TiSiO4 (R-3m)

TiSiO4 was modelled from GeSiO4 (R-3m; itself made from SiO2 by substitution) by replacing Ge by Ti.

Method
The geometry is from PBE (VASP, 520 eV cutoff) under symmetry constraints. Single-point runs followed with SCAN (VASP). Values from the machine-learned potential SevenNet-0+D3(BJ) follow a separate relaxation.

Computing times, on virtual CPUs of a shared server
Method | k-points | One run
PBE (VASP) | 5×5×5 | 3.8 min on 1 CPU
SCAN (VASP) | 5×5×5 | 11 min on 1 CPU
SevenNet-0+D3(BJ) | n/a | under 1 s on 1 CPU
One run is the wall time to compute the 12-atom cell from scratch, at fixed geometry with those k-points, plus any analysis of its bands, orbitals and charges, which differs between methods.

A machine-learned potential finds that this structure, once disturbed, distorts and gains at least 46 meV per atom.

Properties
Band gap (eV): PBE gives 3.23, SCAN gives 3.63
Formation energy (eV/atom): PBE gives −2.862, SevenNet-0+D3(BJ) gives −2.824
Volume per atom (Å³): PBE gives 20.58, SevenNet-0+D3(BJ) gives 20.44
Bulk modulus (GPa): SevenNet-0+D3(BJ) gives 114
Highest TO phonon at Γ (cm⁻¹): PBE gives 1103, SevenNet-0+D3(BJ) gives 1115

In PBE the gap is direct; the valence edge is mainly O p; the conduction edge is mainly Ti d.

Stability
At 0 K, PBE finds it unstable, with imaginary vibration at the zone centre (down to 159i cm⁻¹).

Structure
The crystal is trigonal, R-3m (No. 166, hexagonal axes), with a = 5.463 Å, c = 28.669 Å. Its sites are O 9e (0, 1/2, 0), 6c (0, 0, 0.2407), 9d (0, 1/2, 1/2); Si 6c (0, 0, 0.1838); Ti 6c (0, 0, 0.3046). Ti has 4 O at 1.78 to 1.83 Å; Si has 4 O at 1.63 to 1.65 Å.